Relaxed structures: GaAlAs2

In GaAlAs2, every Ga atom was replaced by B or In. Each began in the structure of GaAlAs2, and the atoms and the lattice relaxed within its symmetry.

GaAlAs2 (P-3m1), relaxed in PBEsol (GPAW):
{"group": "P-3m1", "cell": {"a": 3.75, "c": 6.121}, "sites": [["Al", "1b", 0, 0, 0.5], ["As", "2d", "1/3", "2/3", 0.2576], ["Ga", "1a", 0, 0, 0]]}

GaAlAs2 (P-3m1), relaxed in optB88-vdW (SIESTA):
{"group": "P-3m1", "cell": {"a": 3.838, "c": 6.31}, "sites": [["Al", "1b", 0, 0, 0.5], ["As", "2d", "1/3", "2/3", 0.262], ["Ga", "1a", 0, 0, 0]]}

BAlAs2 (P-3m1), unstable to distortion according to a learned potential, relaxed in r2SCAN (VASP):
{"group": "P-3m1", "cell": {"a": 3.429, "c": 6.0}, "sites": [["Al", "1b", 0, 0, 0.5], ["As", "2d", "1/3", "2/3", 0.213], ["B", "1a", 0, 0, 0]]}

BAlAs2 (P-3m1), unstable to distortion according to a learned potential, relaxed in PBEsol (GPAW):
{"group": "P-3m1", "cell": {"a": 3.337, "c": 6.243}, "sites": [["Al", "1b", 0, 0, 0.5], ["As", "2d", "1/3", "2/3", 0.2023], ["B", "1a", 0, 0, 0]]}

BAlAs2 (P-3m1), unstable to distortion according to a learned potential, relaxed in optB88-vdW (SIESTA):
{"group": "P-3m1", "cell": {"a": 3.486, "c": 6.189}, "sites": [["Al", "1b", 0, 0, 0.5], ["As", "2d", "1/3", "2/3", 0.2104], ["B", "1a", 0, 0, 0]]}

InAlAs2 (P-3m1), relaxed in r2SCAN (VASP):
{"group": "P-3m1", "cell": {"a": 3.866, "c": 6.398}, "sites": [["Al", "1b", 0, 0, 0.5], ["As", "2d", "1/3", "2/3", 0.2779], ["In", "1a", 0, 0, 0]]}

InAlAs2 (P-3m1), relaxed in PBEsol (GPAW):
{"group": "P-3m1", "cell": {"a": 3.84, "c": 6.414}, "sites": [["Al", "1b", 0, 0, 0.5], ["As", "2d", "1/3", "2/3", 0.2772], ["In", "1a", 0, 0, 0]]}

InAlAs2 (P-3m1), relaxed in optB88-vdW (SIESTA):
{"group": "P-3m1", "cell": {"a": 3.925, "c": 6.612}, "sites": [["Al", "1b", 0, 0, 0.5], ["As", "2d", "1/3", "2/3", 0.2804], ["In", "1a", 0, 0, 0]]}

InAlAs2 (P-3m1), held on the lattice of GaAlAs2, relaxed in r2SCAN (VASP):
{"group": "P-3m1", "cell": {"a": 3.774, "c": 6.059}, "sites": [["Al", "1b", 0, 0, 0.5], ["As", "2d", "1/3", "2/3", 0.2771], ["In", "1a", 0, 0, 0]]}

InAlAs2 (P-3m1), held on the lattice of GaAlAs2, relaxed in PBEsol (GPAW):
{"group": "P-3m1", "cell": {"a": 3.75, "c": 6.12}, "sites": [["Al", "1b", 0, 0, 0.5], ["As", "2d", "1/3", "2/3", 0.2763], ["In", "1a", 0, 0, 0]]}

InAlAs2 (P-3m1), held on the lattice of GaAlAs2, relaxed in optB88-vdW (SIESTA):
{"group": "P-3m1", "cell": {"a": 3.838, "c": 6.31}, "sites": [["Al", "1b", 0, 0, 0.5], ["As", "2d", "1/3", "2/3", 0.278], ["In", "1a", 0, 0, 0]]}
